Relaxed structures: HfTiSi2C4

Films of HfTiSi2C4 with (11-20) faces were cut to different thicknesses. Each has the bulk's composition, and bare surfaces. The in-plane lattice was held at the bulk's, and all atoms relaxed.

The (11-20) surface of HfTiSi2C4 (P3m1), 4.9 Å film, relaxed in PBE (VASP):
24
Lattice="10.952 0 0 0 5.6302 0 0 0 16.2505" pbc="T T F"
Hf 6.133 4.487 6.328
C 5.228 0.737 6.362
C 10.865 1.107 6.494
Ti 0.722 2.903 6.511
C 2.66 2.646 6.695
C 8.144 4.974 6.692
Si 9.115 0.881 6.825
Si 3.525 1.045 6.806
Ti 0.745 0.187 8.125
Hf 6.252 1.51 8.125
C 8.4 2.083 8.125
C 5.376 3.581 8.125
Si 3.413 3.665 8.125
Si 8.912 3.927 8.125
C 10.862 3.92 8.125
C 2.826 5.497 8.125
Si 9.115 0.881 9.426
Si 3.525 1.045 9.444
C 2.66 2.646 9.556
C 8.144 4.974 9.559
Ti 0.722 2.903 9.74
C 10.865 1.107 9.757
C 5.228 0.737 9.889
Hf 6.133 4.487 9.922

The (11-20) surface of HfTiSi2C4 (P3m1), 6.5 Å film, relaxed in PBE (VASP):
32
Lattice="10.952 0 0 0 5.6302 0 0 0 17.8758" pbc="T T F"
C 5.212 0.754 6.306
Hf 6.133 4.529 6.297
C 10.859 1.069 6.52
Ti 0.697 2.863 6.498
C 2.586 2.547 6.849
Si 9.121 0.933 6.934
Si 3.528 0.985 6.862
C 8.078 5.066 6.869
Hf 6.237 1.591 8.038
C 5.335 3.566 8.018
Ti 0.762 0.163 8.117
C 8.397 2.132 8.113
Si 3.42 3.631 8.137
C 10.875 3.924 8.056
Si 8.962 3.951 8.131
C 2.847 5.461 8.121
Si 3.42 0.816 9.739
Si 8.962 1.136 9.745
C 10.875 1.109 9.819
C 2.847 2.646 9.755
Ti 0.762 2.978 9.759
Hf 6.237 4.406 9.838
C 8.397 4.947 9.763
C 5.335 0.751 9.858
Si 9.121 3.748 10.942
C 8.078 2.251 11.007
Si 3.528 3.8 11.014
C 2.586 5.362 11.027
Ti 0.697 0.048 11.378
C 10.859 3.884 11.355
Hf 6.133 1.713 11.579
C 5.212 3.569 11.57

The (11-20) surface of HfTiSi2C4 (P3m1), 8.1 Å film, relaxed in PBE (VASP):
40
Lattice="10.952 0 0 0 5.6302 0 0 0 19.5011" pbc="T T F"
C 5.138 0.731 6.262
Hf 6.105 4.528 6.257
C 10.795 1.082 6.494
Ti 0.671 2.866 6.492
Si 3.488 0.979 6.895
C 2.543 2.538 6.876
C 8.028 5.069 6.903
Si 9.083 0.929 6.976
Hf 6.235 1.602 7.939
C 5.328 3.568 7.969
Ti 0.758 0.161 8.059
C 10.893 3.911 8.072
C 8.392 2.134 8.205
Si 3.419 3.621 8.164
Si 8.977 3.959 8.181
C 2.836 5.456 8.195
Si 3.462 0.837 9.751
C 5.378 0.777 9.751
Si 9.037 1.111 9.751
C 10.95 1.09 9.751
C 2.904 2.705 9.751
Ti 0.786 2.953 9.751
Hf 6.257 4.472 9.751
C 8.47 4.885 9.751
C 8.392 2.134 11.296
Si 3.419 3.621 11.337
Si 8.977 3.959 11.32
C 2.836 5.456 11.306
Ti 0.758 0.161 11.442
C 10.893 3.911 11.429
C 5.328 3.568 11.532
Hf 6.235 1.602 11.562
Si 9.083 0.929 12.525
Si 3.488 0.979 12.607
C 2.543 2.538 12.625
C 8.028 5.069 12.599
C 10.795 1.082 13.007
Ti 0.671 2.866 13.009
C 5.138 0.731 13.239
Hf 6.105 4.528 13.244
